Relaxed structures: NaLiTa2S4

Films of NaLiTa2S4 were cut with (10-10) or (11-20) faces. Each has the bulk's composition, and bare surfaces. The in-plane lattice was held at the bulk's, and all atoms relaxed.

NaLiTa2S4 (P-3m1), relaxed in r2SCAN+D3(BJ)-ATM:
{"group": "P-3m1", "cell": {"a": 3.356, "c": 13.454}, "sites": [["Li", "1b", 0, 0, 0.5], ["Na", "1a", 0, 0, 0], ["S", "2d", "1/3", "2/3", 0.1469], ["S", "2d", "1/3", "2/3", 0.3792], ["Ta", "2c", 0, 0, 0.2629]]}

The (10-10) surface of NaLiTa2S4 (P-3m1), 11.6 Å film, relaxed in r2SCAN:
32
Lattice="3.3696 0 0 0 13.55 0 0 0 23.5945" pbc="T T F"
S 0 2.052 6.411
S 0 5.102 6.458
Na 1.685 0.103 7.02
Ta 1.685 3.55 7.445
Li 1.685 6.516 7.364
Ta 1.685 9.986 7.718
S 0 8.334 8.337
S 0 11.665 8.273
S 1.685 1.994 9.375
S 1.685 5.097 9.409
Na 0 0.03 10.277
Li 0 6.732 10.342
Ta 0 10.012 10.267
Ta 0 3.536 10.361
S 1.685 8.453 11.278
S 1.685 11.571 11.277
S 0 1.979 12.317
S 0 5.097 12.316
Ta 1.685 10.014 13.233
Ta 1.685 3.538 13.327
Li 1.685 6.818 13.252
Na 1.685 13.52 13.317
S 0 8.453 14.186
S 0 11.556 14.22
S 1.685 1.885 15.322
S 1.685 5.216 15.257
Ta 0 3.564 15.876
Ta 0 10 16.15
Li 0 7.034 16.231
Na 0 13.446 16.574
S 1.685 8.448 17.137
S 1.685 11.498 17.184

The (10-10) surface of NaLiTa2S4 (P-3m1), 11.6 Å film, relaxed in PBEsol:
32
Lattice="3.3364 0 0 0 13.521 0 0 0 23.5945" pbc="T T F"
S 0 2.064 6.451
S 0 5.099 6.486
Na 1.668 0.081 6.996
Li 1.668 6.531 7.378
Ta 1.668 3.559 7.476
Ta 1.668 9.951 7.832
S 0 11.642 8.282
S 0 8.277 8.356
S 1.668 2.007 9.386
S 1.668 5.105 9.417
Na 0 0.031 10.272
Ta 0 9.974 10.282
Ta 0 3.546 10.366
Li 0 6.716 10.351
S 1.668 8.413 11.295
S 1.668 11.533 11.297
S 0 1.988 12.297
S 0 5.108 12.299
Li 1.668 6.805 13.244
Ta 1.668 9.975 13.228
Ta 1.668 3.547 13.313
Na 1.668 13.49 13.322
S 0 8.416 14.177
S 0 11.514 14.209
S 1.668 5.244 15.239
S 1.668 1.879 15.313
Ta 0 3.57 15.762
Ta 0 9.962 16.118
Li 0 6.99 16.217
Na 0 13.44 16.599
S 1.668 8.422 17.108
S 1.668 11.457 17.144

The (10-10) surface of NaLiTa2S4 (P-3m1), 11.6 Å film, relaxed in r2SCAN+D3(BJ)-ATM:
32
Lattice="3.3561 0 0 0 13.4546 0 0 0 23.5945" pbc="T T F"
S 0 2.033 6.416
S 0 5.084 6.464
Na 1.678 0.086 7.025
Ta 1.678 3.531 7.45
Li 1.678 6.492 7.375
Ta 1.678 9.917 7.724
S 0 8.268 8.349
S 0 11.59 8.292
S 1.678 1.972 9.373
S 1.678 5.077 9.41
Na 0 0.03 10.285
Li 0 6.686 10.35
Ta 0 9.939 10.284
Ta 0 3.515 10.361
S 1.678 8.38 11.286
S 1.678 11.499 11.287
S 0 1.956 12.307
S 0 5.075 12.309
Li 1.678 6.768 13.245
Ta 1.678 9.94 13.234
Ta 1.678 3.515 13.31
Na 1.678 13.425 13.309
S 0 8.378 14.184
S 0 11.483 14.221
S 1.678 5.186 15.245
S 1.678 1.865 15.303
Ta 0 3.537 15.87
Ta 0 9.924 16.145
Li 0 6.962 16.22
Na 0 13.369 16.57
S 1.678 8.371 17.131
S 1.678 11.422 17.179

The (11-20) surface of NaLiTa2S4 (P-3m1), 8.3 Å film, relaxed in r2SCAN:
40
Lattice="13.55 0 0 0 5.8364 0 0 0 19.6728" pbc="T T F"
Na 0 2.918 6.09
S 11.662 0.976 6.25
S 1.888 4.861 6.25
S 8.294 1.026 6.321
S 5.256 4.811 6.321
Li 6.775 2.918 6.667
Ta 10.008 2.535 6.842
Ta 3.542 3.301 6.842
Na 0 0 7.985
Li 6.775 0 8.019
Ta 3.545 0.006 8.072
S 1.944 1.912 8.142
S 11.606 3.924 8.142
Ta 10.005 5.83 8.072
S 5.126 1.908 8.177
S 8.424 3.928 8.177
S 8.471 0.929 9.836
S 11.545 0.912 9.836
Na 0 2.918 9.836
Ta 3.529 2.895 9.836
Li 6.775 2.918 9.836
Ta 10.021 2.942 9.836
S 2.005 4.924 9.836
S 5.079 4.908 9.836
S 1.944 1.912 11.531
S 5.126 1.908 11.496
S 8.424 3.928 11.496
S 11.606 3.924 11.531
Ta 3.545 0.006 11.601
Ta 10.005 5.83 11.601
Na 0 0 11.688
Li 6.775 0 11.654
Ta 10.008 2.535 12.831
Ta 3.542 3.301 12.831
Li 6.775 2.918 13.006
S 8.294 1.026 13.352
S 11.662 0.976 13.423
S 5.256 4.811 13.352
S 1.888 4.861 13.423
Na 0 2.918 13.583

The (11-20) surface of NaLiTa2S4 (P-3m1), 8.3 Å film, relaxed in PBEsol:
40
Lattice="13.521 0 0 0 5.7788 0 0 0 19.6728" pbc="T T F"
Na 0 2.889 6.155
S 11.571 0.989 6.348
S 1.95 4.789 6.348
S 8.318 1.016 6.402
S 5.203 4.762 6.402
Li 6.76 2.889 6.706
Ta 9.963 2.641 6.857
Ta 3.558 3.138 6.857
Na 0 0 8.002
Ta 3.555 0.012 8.099
Li 6.76 0 8.053
Ta 9.966 5.767 8.099
S 1.938 1.881 8.172
S 5.155 1.877 8.212
S 8.366 3.902 8.212
S 11.583 3.898 8.172
S 8.446 0.937 9.836
S 11.495 0.919 9.836
Na 0 2.889 9.836
Ta 3.538 2.871 9.836
Li 6.76 2.889 9.836
Ta 9.983 2.908 9.836
S 5.075 4.842 9.836
S 2.026 4.86 9.836
S 1.938 1.881 11.501
S 5.155 1.877 11.461
S 8.366 3.902 11.461
S 11.583 3.898 11.501
Ta 3.555 0.012 11.574
Li 6.76 0 11.62
Ta 9.966 5.767 11.574
Na 0 0 11.671
Ta 9.963 2.641 12.815
Ta 3.558 3.138 12.815
Li 6.76 2.889 12.967
S 8.318 1.016 13.271
S 11.571 0.989 13.325
S 1.95 4.789 13.325
S 5.203 4.762 13.271
Na 0 2.889 13.518

The (11-20) surface of NaLiTa2S4 (P-3m1), 8.3 Å film, relaxed in r2SCAN+D3(BJ)-ATM:
40
Lattice="13.4546 0 0 0 5.8129 0 0 0 19.6728" pbc="T T F"
Na 0 2.906 6.112
S 8.228 1.015 6.331
S 11.582 0.964 6.259
S 1.873 4.849 6.259
S 5.226 4.798 6.331
Li 6.727 2.906 6.678
Ta 9.935 2.537 6.843
Ta 3.52 3.276 6.843
Na 0 0 8.001
Li 6.727 0 8.042
Ta 3.522 0.013 8.073
S 1.919 1.91 8.148
S 11.535 3.903 8.148
Ta 9.932 5.8 8.073
S 5.103 1.905 8.185
S 8.352 3.908 8.185
S 8.401 0.921 9.836
S 11.471 0.903 9.836
Na 0 2.906 9.836
Ta 3.505 2.89 9.836
Li 6.727 2.906 9.836
Ta 9.949 2.922 9.836
S 1.984 4.91 9.836
S 5.054 4.892 9.836
S 1.919 1.91 11.525
S 5.103 1.905 11.488
S 8.352 3.908 11.488
S 11.535 3.903 11.525
Ta 3.522 0.013 11.6
Li 6.727 0 11.63
Ta 9.932 5.8 11.6
Na 0 0 11.672
Ta 9.935 2.537 12.83
Ta 3.52 3.276 12.83
Li 6.727 2.906 12.995
S 8.228 1.015 13.342
S 5.226 4.798 13.342
S 11.582 0.964 13.414
S 1.873 4.849 13.414
Na 0 2.906 13.561
